Orthorhombic CaIrCu from first principles

CaIrCu was built from CaIrPd (Imma) by replacing Pd by Cu.

Method
r2SCAN: meta-GGA DFT (our DFT code), gave the structure
PBEsol: plane-wave DFT (our DFT code), relaxed for itself

Computing times, on virtual CPUs of a shared AMD EPYC server
Method | k-points | One run
r2SCAN (our DFT code) | 9×9×9 | 77 s on 1 CPU
PBEsol (our DFT code) | 9×9×9 | 56 s on 1 CPU
v2-sregTM (VASP) | 9×9×9 | not given
LAK (VASP) | 9×9×9 | not given
HSE06 (our DFT code) | 7×7×7 | 77 s on 4 CPUs
One run is the wall time to compute the 6-atom cell from scratch, at fixed geometry with those k-points, plus any analysis of its bands, orbitals and charges, which differs between methods.

The plasma energy is the unscreened one, from the bands' slopes on the Fermi surface, which was sampled on a fine grid of its own, and not on the k-mesh. It is not the plasmon's energy, which is shifted by transitions between bands. Among metals that have been measured, Drude fits to optical data mostly come within 10% of such values for simple and noble metals. They are up to about 40% lower for transition metals and their compounds, and lower still for strongly correlated ones. The mean over directions is a root mean square. Spin-orbit coupling can matter with Ir: in tests on metals with 5d elements, it lowered the plasma energy by 5% typically and 17% at most. The resistivity is only the part that phonons cause in a perfect, ordered crystal, by the Boltzmann equation with harmonic phonons and no thermal expansion. In tests, half of 74 compounds measured 1.1 to 2 times r2SCAN's value, or 1.2 to 2.1 times PBEsol's, in part from their defects. A quarter measured more, carbides often several times as much, and a few about a third less than was computed. Spin-orbit coupling is left out, and can matter with Ir: in tests with Ta, W, Re, Ir and Pt, leaving it out put the resistivity 4 to 36% low. The mean over directions is the inverse of the mean conductivity, and is near a polycrystal's value.

Structure
The crystal is orthorhombic (Imma). Its primitive cell in extended XYZ format, in Å:
6
Lattice="-2.6352 2.603 3.7257 2.6352 -2.603 3.7257 2.6352 2.603 -3.7257" pbc="T T T"
Ca 2.635 1.301 0.891
Ca 0 1.301 2.834
Cu 0 2.603 0
Cu 0 0 0
Ir 1.318 -1.301 1.863
Ir 1.318 1.301 -1.863

Properties
Method | Formation energy (eV/atom) | Volume per atom (Å³) | Resistivity from phonons at 300 K (mean over directions), in μΩ cm | Drude plasma energy (mean over directions), in eV
r2SCAN | −0.366 | 17.04 | 63.3 | 3.67
PBEsol | −0.302 | 16.70 | 50.7 | 3.75

It has no band gap in r2SCAN. It has none in HSE06 either.

Stability
At 0 K, r2SCAN finds no imaginary vibration in a supercell of 48 atoms.